Trigonal SnSi7Ge8 from first principles

The starting structure is that of SiGe (P6_3mc), with 1/8 of the Si replaced by Sn in one ordered arrangement.

How was it computed?
VASP relaxed the cell in r2SCAN, with PBE PAW potentials (Si, Ge_d, Sn_d), a 500 eV cutoff, Gaussian smearing of 0.02 eV. A copy was also relaxed with PBEsol (VASP).

Computing times, on virtual CPUs of a shared Intel Xeon server
Method | k-points | One run
r2SCAN (VASP) | 4×4×4 | not given
r2SCAN (GPAW) | 4×4×4 | 4.4 min on 8 CPUs
PBEsol (VASP) | 4×4×4 | not given
mBJ (VASP) | 4×4×4 | not given
r2SCAN-L (VASP) | 4×4×4 | not given
HSE06 (VASP) | 2×2×2 | not given
One run is the wall time to compute the 16-atom cell from scratch, at fixed geometry with those k-points, plus any analysis of its bands, orbitals and charges, which differs between methods. Semilocal runs correct the energies, forces and stresses of HSE06 (VASP) for a coarse k-mesh, and a single run's time leaves them out.

The hardness isn't simulated, but is estimated as 0.151 times the shear modulus, by Teter's empirical rule. In tests on known covalent crystals, that was typically within 20% of the measured hardness, and at times 50% off. It leaves out the hardening of real samples by alloying, dopants and other defects.

Where are the atoms?
The crystal is trigonal (P3m1). Its primitive cell in POSCAR format:
SnSi7Ge8
1.0
7.9063 0 0
-3.9532 6.8471 0
0 0 6.5304
Si Ge Sn
7 8 1
Direct
0 0 0.8769
0.8333 0.1667 0.3757
0.9947 0.4973 0.8738
0.8333 0.6666 0.3757
0.5027 0.0053 0.8738
0.3334 0.1667 0.3757
0.5027 0.4973 0.8738
0 0 0.5035
0.8337 0.1663 0.0039
0.9813 0.4906 0.5059
0.8337 0.6675 0.0039
0.5094 0.0187 0.5059
0.3325 0.1663 0.0039
0.5094 0.4906 0.5059
0.3333 0.6667 0.9716
0.3333 0.6667 0.3703

What does the calculation predict?
Formation energy (eV/atom): r2SCAN gives 0.053, PBEsol gives 0.046
Bulk modulus (GPa): PBEsol gives 76
Vickers hardness estimate (GPa): PBEsol gives 7.6
Shear modulus (GPa): PBEsol gives 50

The machine-learned potential SevenNet-0 disagrees on the Vickers hardness estimate, giving 4.5 GPa. The tight-binding model GFN1-xTB disagrees on the Vickers hardness estimate, giving 5.3 GPa. TM in the program VASP has no result, as its relaxation didn't settle in 14 steps.

What is known of its stability?
At 0 K, PBEsol finds no imaginary vibration at the zone centre. In r2SCAN it is unstable against its elements.